LaBr2I (P21/m)

The starting structure is a calculated one from the Open Quantum Materials Database.

The geometry is from r2SCAN (our DFT code, 500 eV cutoff) under symmetry constraints. Single-point runs followed with the hybrid HSE06 (Quantum ESPRESSO). Values from PBEsol (our DFT code) and the machine-learned potential PET-OMat-S+D3(BJ) follow a separate relaxation.

Computing times, on virtual CPUs of a shared AMD EPYC server
Method | k-points | One run
r2SCAN (our DFT code) | 3×5×3 | 44 s on 1 CPU
PBEsol (our DFT code) | 3×5×3 | 18 s on 1 CPU
r2SCAN+D4 (our DFT code) | 3×5×3 | 23 s on 1 CPU
HSE06 (Quantum ESPRESSO) | 2×3×2 | not given
DD-RSH-CAM (VASP) | 2×3×2 | not given
PET-OMat-S+D3(BJ) | n/a | under 1 s on 1 CPU
One run is the wall time to compute the 8-atom cell from scratch, at fixed geometry with those k-points, plus any analysis of its bands, orbitals and charges, which differs between methods. One run of DD-RSH-CAM (VASP) leaves out the run for its permittivity.

Spin-orbit coupling is left out of the properties listed below, though the crystal holds I. The formation energy's elemental references include the Br2 molecule and the I2 molecule.

{"space_group": "P21/m (No. 11)", "abc_angstrom": [7.983, 4.579, 8.387], "angles": [90, 116.34, 90], "sites": [["Br", "2e", 0.9008, 0.25, 0.3158], ["Br", "2e", 0.3996, 0.25, 0.5934], ["I", "2e", 0.225, 0.25, 0.0767], ["La", "2e", 0.1726, 0.75, 0.3387]]}

Band gap (eV): r2SCAN gives 2.94, HSE06 gives 3.92, PBEsol gives 2.57
Formation energy (eV/atom): r2SCAN gives −2.276, PBEsol gives −2.064, PET-OMat-S+D3(BJ) gives −2.198
Volume per atom (Å³): r2SCAN gives 34.35, PBEsol gives 32.48, PET-OMat-S+D3(BJ) gives 32.71
Mean static permittivity: r2SCAN gives 10.1, PBEsol gives 10.0
Bulk modulus (GPa): PBEsol gives 29, PET-OMat-S+D3(BJ) gives 29
Harmonic-mean hole mass (m_e): r2SCAN gives 0.98, PBEsol gives 0.78

In r2SCAN the gap is direct; the valence edge is mainly I p and Br p; the conduction edge is mainly La f. LDA in the program GPAW has no result, as it didn't converge within the allowed steps.

At 0 K, r2SCAN finds no imaginary vibration at the zone centre.